Relaxed structures: MnSnO3

In MnSnO3, every Sn atom was replaced by Ti, Zr, Hf or Pb. Each began in the structure of MnSnO3, and the atoms and the lattice relaxed within its symmetry.

MnPbO3 (R3c), spin-polarized, not the ground state, relaxed in PBEsol (VASP):
{"group": "R3c", "cell": {"a": 5.434, "c": 13.162}, "sites": [["Mn", "6a", 0, 0, 0.1484], ["O", "18b", 0.0017, 0.4604, 0.9019], ["Pb", "6a", 0, 0, 0.3959]]}

MnPbO3 (R3m), held on the lattice of MnSnO3, spin-polarized, relaxed in PBEsol (VASP):
{"group": "R3m", "cell": {"a": 5.382, "c": 7.046}, "sites": [["Mn", "3a", 0, 0, 0.3209], ["O", "9b", 0.0032, 0.5016, 0.7817], ["Pb", "3a", 0, 0, 0.834]]}
